Relaxed structures: BaPtSb

Films of BaPtSb with (11-20) faces were cut to different thicknesses. Each has the bulk's composition, and bare surfaces. Indices refer to the conventional cell of the ordered crystal (P-6m2). The in-plane lattice was held at the bulk's, and all atoms relaxed.

BaPtSb (P-6m2), relaxed in PBEsol (VASP):
{"group": "P-6m2", "cell": {"a": 4.538, "c": 4.884}, "sites": [["Ba", "1a", 0, 0, 0], ["Pt", "1d", "1/3", "2/3", 0.5], ["Sb", "1f", "2/3", "1/3", 0.5]]}

The (11-20) surface of BaPtSb (P-6m2), 4.5 Å film, relaxed in PBEsol (VASP):
6
Lattice="4.884 0 0 0 7.8593 0 0 0 15.269" pbc="T T F"
Sb 2.442 7.205 5.972
Ba 0 3.274 6.632
Pt 2.442 1.31 7.635
Pt 2.442 5.24 7.634
Ba 0 7.203 8.637
Sb 2.442 3.275 9.297

The (11-20) surface of BaPtSb (P-6m2), 6.8 Å film, relaxed in PBEsol (VASP):
9
Lattice="4.884 0 0 0 7.8593 0 0 0 17.5381" pbc="T T F"
Ba 0 3.717 6.394
Sb 2.442 6.532 6.378
Pt 2.442 1.233 6.845
Ba 0 0.027 8.769
Sb 2.442 2.928 8.769
Pt 2.442 5.519 8.769
Pt 2.442 1.233 10.693
Ba 0 3.717 11.144
Sb 2.442 6.532 11.16

The (11-20) surface of BaPtSb (P-6m2), 9.1 Å film, relaxed in PBEsol (VASP):
12
Lattice="4.884 0 0 0 7.8593 0 0 0 19.8071" pbc="T T F"
Sb 2.442 6.566 6.242
Ba 0 3.789 6.607
Pt 2.442 1.209 6.926
Pt 2.442 5.344 8.534
Ba 0 0.005 8.6
Sb 2.442 2.736 8.99
Sb 2.442 6.666 10.817
Ba 0 3.935 11.207
Pt 2.442 1.414 11.273
Pt 2.442 5.138 12.881
Ba 0 7.719 13.2
Sb 2.442 2.636 13.565

The (11-20) surface of BaPtSb (P-6m2), 11.3 Å film, relaxed in PBEsol (VASP):
15
Lattice="4.884 0 0 0 7.8593 0 0 0 22.0761" pbc="T T F"
Sb 2.442 6.534 6.263
Ba 0 3.727 6.505
Pt 2.442 1.181 6.92
Pt 2.442 5.39 8.589
Ba 0 7.85 8.71
Sb 2.442 2.793 8.905
Pt 2.442 1.293 11.038
Ba 0 4.029 11.038
Sb 2.442 6.532 11.038
Sb 2.442 2.793 13.171
Ba 0 7.85 13.366
Pt 2.442 5.39 13.487
Pt 2.442 1.181 15.157
Ba 0 3.727 15.571
Sb 2.442 6.534 15.814
